Trigonal KNa4Br5 from first principles

KNa4Br5 was modelled from KNa4Cl5 (R-3m) by replacing Cl by Br.

The geometry is from HSE06 (our DFT code, 420 eV cutoff) under symmetry constraints. Single-point runs followed with the hybrid DD-r2SCANH+SOC (our DFT code). Values from r2SCAN (our DFT code) and r2SCAN+SOC (our DFT code) follow a separate relaxation.

Computing times, on virtual CPUs of a shared Intel Xeon server
Method | k-points | One run
HSE06 (our DFT code) | 4×4×4 | 1.7 min on 2 CPUs
r2SCAN (our DFT code) | 7×7×7 | 2.2 min on 1 CPU
r2SCAN+SOC (our DFT code) | 7×7×7 | 69 s on 2 CPUs
DD-r2SCANH+SOC (our DFT code) | 4×4×4 | 3.3 min on 12 CPUs
One run is the wall time to compute the 10-atom cell from scratch, at fixed geometry with those k-points, plus any analysis of its bands, orbitals and charges, which differs between methods. One run of DD-r2SCANH+SOC (our DFT code) leaves out the run for its permittivity. Semilocal runs correct the energies, forces and stresses of HSE06 (our DFT code) for a coarse k-mesh, and a single run's time leaves them out.

The formation energy's elemental references include the Br2 molecule. DD-r2SCANH is a dielectric-dependent global hybrid on r2SCAN, whose share of exact exchange is 1/ε∞. By the cell's electronic permittivity in r2SCAN, 1/ε∞ is 37.9%. The HSE06 k-mesh is coarse, which can put its gap about 0.05 eV off.

The crystal is trigonal (R-3m). Its primitive cell in POSCAR format:
KNa4Br5
1.0
-4.3213 0 0
2.1607 -3.7424 0
2.1607 1.2475 17.7675
Na Br K
4 5 1
Direct
0.3972 0.1986 0.5958
0.6028 0.8014 0.4042
0.8083 0.4042 0.2125
0.1917 0.5958 0.7875
0 0.5 0.5
0.2056 0.1028 0.3084
0.7944 0.8972 0.6916
0.5885 0.2942 0.8827
0.4115 0.7058 0.1173
0 0 0

K has 6 Br at 3.25 Å; Na has 6 Br at 3.01 to 3.02 Å.

Band gap (eV): HSE06 gives 5.31, r2SCAN gives 4.92, DD-r2SCANH+SOC gives 7.07
Formation energy (eV/atom): HSE06 gives −1.777, r2SCAN gives −1.923, r2SCAN+SOC gives −1.921
Volume per atom (Å³): HSE06 gives 28.73, r2SCAN gives 28.09, r2SCAN+SOC gives 28.09
Harmonic-mean electron mass (m_e): r2SCAN gives 0.343
Harmonic-mean hole mass (m_e): r2SCAN gives 1.65
Highest TO phonon at Γ (cm⁻¹): HSE06 gives 192, r2SCAN gives 198

In HSE06 the gap is direct. Local-orbital LDA in the program CP2K disagrees on the harmonic-mean hole mass, giving 1.01 m_e.

At 0 K, HSE06 finds no imaginary vibration at the zone centre.